Relaxed structures: GaAlAs2

One point defect at a time was put into GaAlAs2: Al vacancy (site 2 of 3); As vacancy (site 1 of 6); As vacancy (site 4 of 6). The perfect cell has 48 atoms. Its lattice was held, and the atoms relaxed.

GaAlAs2 (P3m1), relaxed in PBEsol (GPAW):
{"group": "P3m1", "cell": {"a": 4.011, "c": 19.802}, "sites": [["Al", "1a", 0, 0, 0.3333], ["Al", "1a", 0, 0, 0.6665], ["Al", "1b", "1/3", "2/3", 0.1669], ["As", "1a", 0, 0, 0.1255], ["As", "1a", 0, 0, 0.458], ["As", "1a", 0, 0, 0.7913], ["As", "1b", "1/3", "2/3", 0.2916], ["As", "1b", "1/3", "2/3", 0.6253], ["As", "1b", "1/3", "2/3", 0.9586], ["Ga", "1a", 0, 0, 0.0006], ["Ga", "1b", "1/3", "2/3", 0.5006], ["Ga", "1b", "1/3", "2/3", 0.8338]]}

A neutral Al vacancy (site 2 of 3) in GaAlAs2 (P3m1), 48-atom cell, spin-polarized, relaxed in PBEsol (GPAW):
{"group": "P3m1", "cell": {"a": 8.023, "c": 19.802}, "sites": [["Al", "1a", 0, 0, 0.6662], ["Al", "1b", "1/3", "2/3", 0.1686], ["Al", "3d", 0.3325, 0.1663, 0.1716], ["Al", "3d", 0.5001, 0.0002, 0.6646], ["Al", "3d", 0.5022, 0.0043, 0.3318], ["As", "1a", 0, 0, 0.1267], ["As", "1a", 0, 0, 0.444], ["As", "1a", 0, 0, 0.7915], ["As", "1b", "1/3", "2/3", 0.2929], ["As", "1b", "1/3", "2/3", 0.6238], ["As", "1b", "1/3", "2/3", 0.9592], ["As", "3d", 0.311, 0.1555, 0.296], ["As", "3d", 0.3315, 0.1657, 0.6234], ["As", "3d", 0.3336, 0.1668, 0.9592], ["As", "3d", 0.5002, 0.0004, 0.7905], ["As", "3d", 0.5005, 0.0011, 0.1275], ["As", "3d", 0.5008, 0.0015, 0.4572], ["Ga", "1a", 0, 0, 0.0023], ["Ga", "1b", "1/3", "2/3", 0.4981], ["Ga", "1b", "1/3", "2/3", 0.8336], ["Ga", "3d", 0.3232, 0.1616, 0.4971], ["Ga", "3d", 0.3338, 0.1669, 0.8342], ["Ga", "3d", 0.5, 0.0001, 0.0026]]}

A neutral As vacancy (site 1 of 6) in GaAlAs2 (P3m1), 48-atom cell, spin-polarized, relaxed in PBEsol (GPAW):
{"group": "P3m1", "cell": {"a": 8.023, "c": 19.802}, "sites": [["Al", "1a", 0, 0, 0.3325], ["Al", "1a", 0, 0, 0.666], ["Al", "1b", "1/3", "2/3", 0.1663], ["Al", "3d", 0.3255, 0.1627, 0.1599], ["Al", "3d", 0.5005, 0.0009, 0.6684], ["Al", "3d", 0.501, 0.002, 0.3297], ["As", "1a", 0, 0, 0.4575], ["As", "1a", 0, 0, 0.7911], ["As", "1b", "1/3", "2/3", 0.2907], ["As", "1b", "1/3", "2/3", 0.6261], ["As", "1b", "1/3", "2/3", 0.9581], ["As", "3d", 0.0029, 0.5015, 0.1231], ["As", "3d", 0.3177, 0.1588, 0.9645], ["As", "3d", 0.3295, 0.1647, 0.2863], ["As", "3d", 0.3344, 0.1672, 0.6252], ["As", "3d", 0.5002, 0.0004, 0.4557], ["As", "3d", 0.5014, 0.0028, 0.7944], ["Ga", "1a", 0, 0, 0.0318], ["Ga", "1b", "1/3", "2/3", 0.4995], ["Ga", "1b", "1/3", "2/3", 0.834], ["Ga", "3d", 0.3277, 0.1638, 0.8381], ["Ga", "3d", 0.3347, 0.1674, 0.4998], ["Ga", "3d", 0.5011, 0.0023, 0.9983]]}

A neutral As vacancy (site 4 of 6) in GaAlAs2 (P3m1), 48-atom cell, spin-polarized, relaxed in PBEsol (GPAW):
{"group": "P3m1", "cell": {"a": 8.023, "c": 19.802}, "sites": [["Al", "1a", 0, 0, 0.1663], ["Al", "1c", "2/3", "1/3", 0.3336], ["Al", "1c", "2/3", "1/3", 0.6657], ["Al", "3d", 0.001, 0.5005, 0.1688], ["Al", "3d", 0.1624, 0.3247, 0.6595], ["Al", "3d", 0.1638, 0.3277, 0.3378], ["As", "1a", 0, 0, 0.2912], ["As", "1a", 0, 0, 0.9582], ["As", "1c", "2/3", "1/3", 0.1263], ["As", "1c", "2/3", "1/3", 0.4576], ["As", "1c", "2/3", "1/3", 0.79], ["As", "3d", 0.0003, 0.5002, 0.9561], ["As", "3d", 0.0031, 0.5016, 0.2946], ["As", "3d", 0.1585, 0.3171, 0.4641], ["As", "3d", 0.1645, 0.329, 0.7859], ["As", "3d", 0.1672, 0.3345, 0.1254], ["As", "3d", 0.5013, 0.0026, 0.6229], ["Ga", "1a", 0, 0, 0.5324], ["Ga", "1a", 0, 0, 0.8333], ["Ga", "1c", "2/3", "1/3", 0.9995], ["Ga", "3d", 0.0018, 0.5009, 0.8299], ["Ga", "3d", 0.0025, 0.5012, 0.4981], ["Ga", "3d", 0.1675, 0.3349, 0.9998]]}
